Crystal record: IrNiSi (Amm2)

This crystal was modelled from PtPdSi (Amm2; itself made from Pd2Si by substitution) by replacing Pd by Ni, then replacing Pt by Ir.

PBEsol: plane-wave DFT (VASP), gave the structure
MACE-MPA-0: machine-learned potential, relaxed for itself

Computing times, on virtual CPUs of a shared server
Method | k-points | One run
PBEsol (VASP) | 9×6×6 | 2.9 min on 2 CPUs
r2SCAN (VASP) | 9×6×6 | 14 min on 4 CPUs
MACE-MPA-0 | n/a | 1.2 s on 1 CPU
One run is the wall time to compute the 9-atom cell from scratch, at fixed geometry with those k-points, plus any analysis of its bands, orbitals and charges, which differs between methods.

The density of states is a broadened average over interpolated bands, and can be 20% or more from the value at the Fermi level itself. The properties listed below are for a state with no moment on Ni.

The crystal is orthorhombic (Amm2). Its primitive cell in extended XYZ format, in Å:
9
Lattice="-3.5102 0 0 0 -5.3312 3.0343 0 5.3312 3.0343" pbc="T T T"
Si 0 -1.715 3.074
Si 0 1.715 3.074
Si -1.755 0 6.043
Ni 0 0 4.532
Ni -1.755 -1.984 4.764
Ni -1.755 1.984 4.764
Ir 0 -3.901 3.801
Ir 0 3.901 3.801
Ir -1.755 0 2.557

Property | Method and value
Formation energy (eV/atom) | PBEsol gives −0.488, MACE-MPA-0 gives −0.470
Volume per atom (Å³) | PBEsol gives 12.62, MACE-MPA-0 gives 12.87
Bulk modulus (GPa) | MACE-MPA-0 gives 211
Density of states at E_F (states/eV per atom) | PBEsol gives 0.72

It has no band gap in PBEsol, and the states at the Fermi level are mainly Ni d and Ir d.

At 0 K, MACE-MPA-0 finds it unstable, with imaginary vibration in a supercell of 72 atoms (down to 34i cm⁻¹).